Relaxed structures: Ru2Ni3Cu2

The amount of Ag in Ru2Ni3Cu2 was varied, by putting it in place of one Cu atom (next to 6 Cu and 6 Ni) in cells of 28 and 14 atoms. In each cell the atoms and the lattice relaxed.

Ru2Ni3Cu2 (R3m), spin-polarized, relaxed in r2SCAN:
{"group": "R3m", "cell": {"a": 2.587, "c": 43.149}, "sites": [["Cu", "3a", 0, 0, 0.571], ["Cu", "3a", 0, 0, 0.9964], ["Ni", "3a", 0, 0, 0.1462], ["Ni", "3a", 0, 0, 0.2837], ["Ni", "3a", 0, 0, 0.858], ["Ru", "3a", 0, 0, 0.4303], ["Ru", "3a", 0, 0, 0.7143]]}

Ag substituting for Cu (next to 6 Cu and 6 Ni) in Ru2Ni3Cu2 (R3m), 12.5% Ag, spin-polarized, relaxed in r2SCAN:
{"group": "R3m", "cell": {"a": 5.198, "c": 43.438}, "sites": [["Ag", "3a", 0, 0, 0.929], ["Cu", "3a", 0, 0, 0.5022], ["Cu", "9b", 0.1668, 0.3335, 0.2623], ["Cu", "9b", 0.1671, 0.3342, 0.8364], ["Ni", "3a", 0, 0, 0.2159], ["Ni", "3a", 0, 0, 0.3546], ["Ni", "3a", 0, 0, 0.6426], ["Ni", "9b", 0.001, 0.5005, 0.3543], ["Ni", "9b", 0.0106, 0.5053, 0.2147], ["Ni", "9b", 0.1711, 0.3423, 0.9769], ["Ru", "3a", 0, 0, 0.07], ["Ru", "3a", 0, 0, 0.7854], ["Ru", "9b", 0.0006, 0.5003, 0.7853], ["Ru", "9b", 0.1668, 0.3336, 0.4035]]}

Ag substituting for Cu (next to 6 Cu and 6 Ni) in Ru2Ni3Cu2 (R3m), 12.5% Ag, spin-polarized, relaxed in PBEsol:
{"group": "R3m", "cell": {"a": 5.172, "c": 43.165}, "sites": [["Ag", "3a", 0, 0, 0.929], ["Cu", "3a", 0, 0, 0.5023], ["Cu", "9b", 0.1667, 0.3334, 0.2624], ["Cu", "9b", 0.1671, 0.3343, 0.8363], ["Ni", "3a", 0, 0, 0.2159], ["Ni", "3a", 0, 0, 0.3551], ["Ni", "3a", 0, 0, 0.6423], ["Ni", "9b", 0.0008, 0.5004, 0.3545], ["Ni", "9b", 0.0091, 0.5045, 0.2148], ["Ni", "9b", 0.171, 0.342, 0.9768], ["Ru", "3a", 0, 0, 0.0697], ["Ru", "3a", 0, 0, 0.7855], ["Ru", "9b", 0.0007, 0.5003, 0.7853], ["Ru", "9b", 0.1669, 0.3338, 0.4033]]}

Ag substituting for Cu (next to 6 Cu and 6 Ni) in Ru2Ni3Cu2 (R3m), 25% Ag, spin-polarized, relaxed in r2SCAN:
14
Lattice="-2.6133 0 0 -1.3067 -2.2632 0 -1.3067 -0.7544 29.1177" pbc="T T T"
Ru -2.613 -1.509 1.965
Ru -1.307 -0.754 4.073
Ni -3.92 -2.263 6.193
Ni -2.613 -1.509 8.112
Ag -1.307 -0.754 10.384
Ni -3.92 -2.263 12.638
Cu -2.613 -1.509 14.599
Ru -1.307 -0.754 16.797
Ru -3.92 -2.263 18.905
Ni -2.613 -1.509 21.023
Ni -1.307 -0.754 22.953
Cu -3.92 -2.263 24.941
Ni -2.613 -1.509 26.913
Cu -1.307 -0.754 28.886

Ag substituting for Cu (next to 6 Cu and 6 Ni) in Ru2Ni3Cu2 (R3m), 25% Ag, spin-polarized, relaxed in PBEsol:
14
Lattice="-2.6001 0 0 -1.3 -2.2518 0 -1.3 -0.7506 28.9244" pbc="T T T"
Ru -2.6 -1.501 1.96
Ru -1.3 -0.751 4.064
Ni -3.9 -2.252 6.154
Ni -2.6 -1.501 8.076
Ag -1.3 -0.751 10.312
Ni -3.9 -2.252 12.538
Cu -2.6 -1.501 14.492
Ru -1.3 -0.751 16.676
Ru -3.9 -2.252 18.779
Ni -2.6 -1.501 20.868
Ni -1.3 -0.751 22.8
Cu -3.9 -2.252 24.775
Ni -2.6 -1.501 26.739
Cu -1.3 -0.751 28.701
